Relaxed structures: Sn3Si4C3

In Sn3Si4C3, a fraction x of the Si atoms was replaced by Ge. Every composition used one cell of 10 atoms with 4 of these sites, and the atoms and the lattice relaxed.

Sn3Si4C3 (Cm), relaxed in SG4 (VASP):
{"group": "Cm", "cell": {"a": 20.169, "b": 3.262, "c": 5.041, "beta": 103.63}, "sites": [["C", "2a", 0.0763, 0, 0.3068], ["C", "2a", 0.4114, 0.5, 0.1521], ["C", "2a", 0.4949, 0, 0.8062], ["Si", "2a", 0.0715, 0.5, 0.1016], ["Si", "2a", 0.3209, 0, 0.5871], ["Si", "2a", 0.3288, 0.5, 0.2669], ["Si", "2a", 0.4169, 0, 0.9521], ["Sn", "2a", 0.1872, 0, 0.5337], ["Sn", "2a", 0.1963, 0.5, 0.0136], ["Sn", "2a", 0.4958, 0.5, 0.5299]]}

Sn3Si4C3 (Cm), relaxed in AM05 (VASP):
{"group": "Cm", "cell": {"a": 20.241, "b": 3.275, "c": 5.06, "beta": 103.67}, "sites": [["C", "2a", 0.0051, 0.5, 0.1932], ["C", "2a", 0.089, 0, 0.8489], ["C", "2a", 0.4237, 0.5, 0.6937], ["Si", "2a", 0.0833, 0.5, 0.0487], ["Si", "2a", 0.1711, 0, 0.7319], ["Si", "2a", 0.1788, 0.5, 0.4145], ["Si", "2a", 0.4285, 0, 0.8978], ["Sn", "2a", 0.0042, 0, 0.4704], ["Sn", "2a", 0.3037, 0, 0.9858], ["Sn", "2a", 0.3126, 0.5, 0.4652]]}

Sn3Si4C3 (Cm), relaxed in r2SCAN+D3(BJ)-ATM (our DFT code):
{"group": "Cm", "cell": {"a": 20.21, "b": 3.28, "c": 5.059, "beta": 103.79}, "sites": [["C", "2a", 0.0763, 0, 0.3068], ["C", "2a", 0.4109, 0.5, 0.1506], ["C", "2a", 0.4948, 0, 0.8064], ["Si", "2a", 0.0715, 0.5, 0.102], ["Si", "2a", 0.3215, 0, 0.5827], ["Si", "2a", 0.329, 0.5, 0.2689], ["Si", "2a", 0.4164, 0, 0.9499], ["Sn", "2a", 0.1878, 0, 0.5385], ["Sn", "2a", 0.1959, 0.5, 0.0139], ["Sn", "2a", 0.4961, 0.5, 0.5303]]}

Sn3Si4C3 (Cm), relaxed in HSE06 (our DFT code):
{"group": "Cm", "cell": {"a": 20.186, "b": 3.279, "c": 5.059, "beta": 103.75}, "sites": [["C", "2a", 0.005, 0.5, 0.1947], ["C", "2a", 0.0888, 0, 0.8484], ["C", "2a", 0.4237, 0.5, 0.6926], ["Si", "2a", 0.0834, 0.5, 0.0496], ["Si", "2a", 0.1711, 0, 0.7319], ["Si", "2a", 0.179, 0.5, 0.4164], ["Si", "2a", 0.4283, 0, 0.898], ["Sn", "2a", 0.004, 0, 0.4697], ["Sn", "2a", 0.3039, 0, 0.9869], ["Sn", "2a", 0.3127, 0.5, 0.4618]]}

Sn3Si4C3 (Cm), relaxed in LDA (CP2K):
{"group": "Cm", "cell": {"a": 19.973, "b": 3.254, "c": 4.996, "beta": 103.71}, "sites": [["C", "2a", 0.0765, 0, 0.3072], ["C", "2a", 0.4114, 0.5, 0.1523], ["C", "2a", 0.4951, 0, 0.8027], ["Si", "2a", 0.072, 0.5, 0.1013], ["Si", "2a", 0.3205, 0, 0.5841], ["Si", "2a", 0.3284, 0.5, 0.2671], ["Si", "2a", 0.4167, 0, 0.9501], ["Sn", "2a", 0.1872, 0, 0.5427], ["Sn", "2a", 0.1959, 0.5, 0.0124], ["Sn", "2a", 0.4963, 0.5, 0.53]]}

Sn3Si3GeC3 (Cm), relaxed in PBEsol (our DFT code):
{"group": "Cm", "cell": {"a": 20.123, "b": 3.383, "c": 5.089, "beta": 104.2}, "sites": [["C", "2a", 0.077, 0, 0.3009], ["C", "2a", 0.4103, 0.5, 0.1642], ["C", "2a", 0.4984, 0, 0.7985], ["Ge", "2a", 0.4141, 0, 0.9461], ["Si", "2a", 0.0731, 0.5, 0.1023], ["Si", "2a", 0.3176, 0, 0.566], ["Si", "2a", 0.3283, 0.5, 0.2792], ["Sn", "2a", 0.1863, 0, 0.5487], ["Sn", "2a", 0.1974, 0.5, 0.0134], ["Sn", "2a", 0.4976, 0.5, 0.5307]]}

Sn3Si3GeC3 (Cm), relaxed in HSE06 (our DFT code):
{"group": "Cm", "cell": {"a": 20.058, "b": 3.391, "c": 5.101, "beta": 104.33}, "sites": [["C", "2a", 0.0772, 0, 0.3022], ["C", "2a", 0.4102, 0.5, 0.1643], ["C", "2a", 0.4984, 0, 0.7982], ["Ge", "2a", 0.4139, 0, 0.9465], ["Si", "2a", 0.0733, 0.5, 0.1025], ["Si", "2a", 0.3177, 0, 0.5633], ["Si", "2a", 0.3282, 0.5, 0.2801], ["Sn", "2a", 0.1863, 0, 0.5509], ["Sn", "2a", 0.1972, 0.5, 0.0104], ["Sn", "2a", 0.4976, 0.5, 0.5316]]}

Sn3Si2Ge2C3 (Cm), relaxed in PBEsol (our DFT code):
{"group": "Cm", "cell": {"a": 20.582, "b": 3.335, "c": 5.073, "beta": 103.36}, "sites": [["C", "2a", 0.0775, 0, 0.3233], ["C", "2a", 0.4138, 0.5, 0.1467], ["C", "2a", 0.4915, 0, 0.7921], ["Ge", "2a", 0.0724, 0.5, 0.0958], ["Ge", "2a", 0.3285, 0.5, 0.2707], ["Si", "2a", 0.32, 0, 0.5967], ["Si", "2a", 0.4171, 0, 0.9491], ["Sn", "2a", 0.1871, 0, 0.5372], ["Sn", "2a", 0.197, 0.5, 0.0125], ["Sn", "2a", 0.495, 0.5, 0.5259]]}

Sn3Si2Ge2C3 (Cm), relaxed in SG4 (VASP):
{"group": "Cm", "cell": {"a": 20.527, "b": 3.317, "c": 5.059, "beta": 103.29}, "sites": [["C", "2a", 0.0084, 0.5, 0.2072], ["C", "2a", 0.0861, 0, 0.8526], ["C", "2a", 0.4225, 0.5, 0.6768], ["Ge", "2a", 0.1714, 0, 0.7297], ["Ge", "2a", 0.4276, 0, 0.9047], ["Si", "2a", 0.0828, 0.5, 0.0501], ["Si", "2a", 0.1802, 0.5, 0.4009], ["Sn", "2a", 0.005, 0, 0.474], ["Sn", "2a", 0.3028, 0, 0.9878], ["Sn", "2a", 0.313, 0.5, 0.4663]]}

Sn3Si2Ge2C3 (Cm), relaxed in AM05 (VASP):
{"group": "Cm", "cell": {"a": 20.637, "b": 3.339, "c": 5.08, "beta": 103.32}, "sites": [["C", "2a", 0.0777, 0, 0.3251], ["C", "2a", 0.4139, 0.5, 0.1456], ["C", "2a", 0.4912, 0, 0.7916], ["Ge", "2a", 0.0727, 0.5, 0.0958], ["Ge", "2a", 0.3283, 0.5, 0.2709], ["Si", "2a", 0.32, 0, 0.5982], ["Si", "2a", 0.4171, 0, 0.9489], ["Sn", "2a", 0.1871, 0, 0.5358], ["Sn", "2a", 0.1972, 0.5, 0.0127], ["Sn", "2a", 0.4948, 0.5, 0.5254]]}

Sn3Si2Ge2C3 (Cm), relaxed in r2SCAN+D3(BJ)-ATM (our DFT code):
{"group": "Cm", "cell": {"a": 20.547, "b": 3.339, "c": 5.078, "beta": 103.5}, "sites": [["C", "2a", 0.0776, 0, 0.324], ["C", "2a", 0.4135, 0.5, 0.146], ["C", "2a", 0.4914, 0, 0.7927], ["Ge", "2a", 0.0724, 0.5, 0.0966], ["Ge", "2a", 0.3284, 0.5, 0.2714], ["Si", "2a", 0.3206, 0, 0.5925], ["Si", "2a", 0.4167, 0, 0.9479], ["Sn", "2a", 0.1877, 0, 0.54], ["Sn", "2a", 0.1966, 0.5, 0.0122], ["Sn", "2a", 0.4951, 0.5, 0.5266]]}

Sn3Si2Ge2C3 (Cm), relaxed in HSE06 (our DFT code):
{"group": "Cm", "cell": {"a": 20.513, "b": 3.337, "c": 5.086, "beta": 103.49}, "sites": [["C", "2a", 0.0083, 0.5, 0.2083], ["C", "2a", 0.0863, 0, 0.8533], ["C", "2a", 0.4224, 0.5, 0.676], ["Ge", "2a", 0.1716, 0, 0.7296], ["Ge", "2a", 0.4275, 0, 0.9028], ["Si", "2a", 0.083, 0.5, 0.0519], ["Si", "2a", 0.1799, 0.5, 0.4064], ["Sn", "2a", 0.0049, 0, 0.4735], ["Sn", "2a", 0.3033, 0, 0.9887], ["Sn", "2a", 0.3129, 0.5, 0.4595]]}

Sn3Si2Ge2C3 (Cm), relaxed in LDA (CP2K):
{"group": "Cm", "cell": {"a": 20.269, "b": 3.304, "c": 5.016, "beta": 103.44}, "sites": [["C", "2a", 0.0777, 0, 0.3225], ["C", "2a", 0.4138, 0.5, 0.148], ["C", "2a", 0.492, 0, 0.7899], ["Ge", "2a", 0.0728, 0.5, 0.0961], ["Ge", "2a", 0.3281, 0.5, 0.2702], ["Si", "2a", 0.3196, 0, 0.5937], ["Si", "2a", 0.417, 0, 0.9481], ["Sn", "2a", 0.187, 0, 0.5443], ["Sn", "2a", 0.1965, 0.5, 0.0108], ["Sn", "2a", 0.4956, 0.5, 0.5264]]}

Sn3SiGe3C3 (Cm), relaxed in PBEsol (our DFT code):
{"group": "Cm", "cell": {"a": 20.726, "b": 3.38, "c": 5.115, "beta": 103.55}, "sites": [["C", "2a", 0.0776, 0, 0.3174], ["C", "2a", 0.4135, 0.5, 0.1623], ["C", "2a", 0.495, 0, 0.7869], ["Ge", "2a", 0.0734, 0.5, 0.0945], ["Ge", "2a", 0.3282, 0.5, 0.275], ["Ge", "2a", 0.4158, 0, 0.9441], ["Si", "2a", 0.3169, 0, 0.5895], ["Sn", "2a", 0.1854, 0, 0.5421], ["Sn", "2a", 0.1974, 0.5, 0.0127], ["Sn", "2a", 0.4968, 0.5, 0.5254]]}

Sn3SiGe3C3 (Cm), relaxed in HSE06 (our DFT code):
{"group": "Cm", "cell": {"a": 20.654, "b": 3.382, "c": 5.128, "beta": 103.67}, "sites": [["C", "2a", 0.0777, 0, 0.3182], ["C", "2a", 0.4134, 0.5, 0.1622], ["C", "2a", 0.4951, 0, 0.7867], ["Ge", "2a", 0.0735, 0.5, 0.0956], ["Ge", "2a", 0.328, 0.5, 0.2748], ["Ge", "2a", 0.4157, 0, 0.9443], ["Si", "2a", 0.3171, 0, 0.5872], ["Sn", "2a", 0.1856, 0, 0.5442], ["Sn", "2a", 0.1971, 0.5, 0.0107], ["Sn", "2a", 0.4968, 0.5, 0.5261]]}

Sn3Ge4C3 (Cm), relaxed in r2SCAN (our DFT code) (doubtful: the k-mesh, or the interpolation on it, may be too coarse):
{"group": "Cm", "cell": {"a": 21.378, "b": 3.319, "c": 5.161, "beta": 102.66}, "sites": [["C", "2a", 0.0039, 0.5, 0.2111], ["C", "2a", 0.0842, 0, 0.8319], ["C", "2a", 0.4248, 0.5, 0.687], ["Ge", "2a", 0.0797, 0.5, 0.0507], ["Ge", "2a", 0.1707, 0, 0.7434], ["Ge", "2a", 0.1824, 0.5, 0.3817], ["Ge", "2a", 0.4278, 0, 0.9111], ["Sn", "2a", 0.003, 0, 0.4764], ["Sn", "2a", 0.3048, 0, 0.9822], ["Sn", "2a", 0.3187, 0.5, 0.4743]]}

Sn3Ge4C3 (Cm), relaxed in PBEsol (our DFT code) (doubtful: the k-mesh, or the interpolation on it, may be too coarse):
{"group": "Cm", "cell": {"a": 21.377, "b": 3.299, "c": 5.136, "beta": 102.41}, "sites": [["C", "2a", 0.0752, 0, 0.3112], ["C", "2a", 0.4162, 0.5, 0.1692], ["C", "2a", 0.4965, 0, 0.7879], ["Ge", "2a", 0.0725, 0.5, 0.0863], ["Ge", "2a", 0.3163, 0, 0.6266], ["Ge", "2a", 0.3294, 0.5, 0.2563], ["Ge", "2a", 0.4208, 0, 0.9495], ["Sn", "2a", 0.1801, 0, 0.5228], ["Sn", "2a", 0.196, 0.5, 0.0185], ["Sn", "2a", 0.497, 0.5, 0.5215]]}

Sn3Ge4C3 (Cm), relaxed in SG4 (VASP) (doubtful: the k-mesh, or the interpolation on it, may be too coarse):
{"group": "Cm", "cell": {"a": 21.31, "b": 3.282, "c": 5.122, "beta": 102.35}, "sites": [["C", "2a", 0.0752, 0, 0.3109], ["C", "2a", 0.4162, 0.5, 0.1696], ["C", "2a", 0.4965, 0, 0.7887], ["Ge", "2a", 0.0725, 0.5, 0.0857], ["Ge", "2a", 0.316, 0, 0.629], ["Ge", "2a", 0.3293, 0.5, 0.2559], ["Ge", "2a", 0.4209, 0, 0.9501], ["Sn", "2a", 0.1801, 0, 0.5208], ["Sn", "2a", 0.1964, 0.5, 0.0179], ["Sn", "2a", 0.4969, 0.5, 0.5214]]}

Sn3Ge4C3 (Cm), relaxed in HSE06 (our DFT code) (doubtful: the k-mesh, or the interpolation on it, may be too coarse):
{"group": "Cm", "cell": {"a": 21.32, "b": 3.305, "c": 5.148, "beta": 102.57}, "sites": [["C", "2a", 0.0752, 0, 0.3127], ["C", "2a", 0.4161, 0.5, 0.1687], ["C", "2a", 0.4965, 0, 0.7876], ["Ge", "2a", 0.0723, 0.5, 0.0884], ["Ge", "2a", 0.3169, 0, 0.6228], ["Ge", "2a", 0.3293, 0.5, 0.2559], ["Ge", "2a", 0.4207, 0, 0.9498], ["Sn", "2a", 0.1805, 0, 0.5241], ["Sn", "2a", 0.1955, 0.5, 0.0172], ["Sn", "2a", 0.497, 0.5, 0.5229]]}

Sn3Ge4C3 (Cm), relaxed in LDA (CP2K) (doubtful: the k-mesh, or the interpolation on it, may be too coarse):
{"group": "Cm", "cell": {"a": 21.031, "b": 3.272, "c": 5.058, "beta": 102.62}, "sites": [["C", "2a", 0.0754, 0, 0.3123], ["C", "2a", 0.4162, 0.5, 0.1685], ["C", "2a", 0.4965, 0, 0.7861], ["Ge", "2a", 0.0725, 0.5, 0.0881], ["Ge", "2a", 0.3167, 0, 0.6224], ["Ge", "2a", 0.3289, 0.5, 0.2542], ["Ge", "2a", 0.4206, 0, 0.9489], ["Sn", "2a", 0.1809, 0, 0.53], ["Sn", "2a", 0.195, 0.5, 0.0168], ["Sn", "2a", 0.4973, 0.5, 0.5227]]}
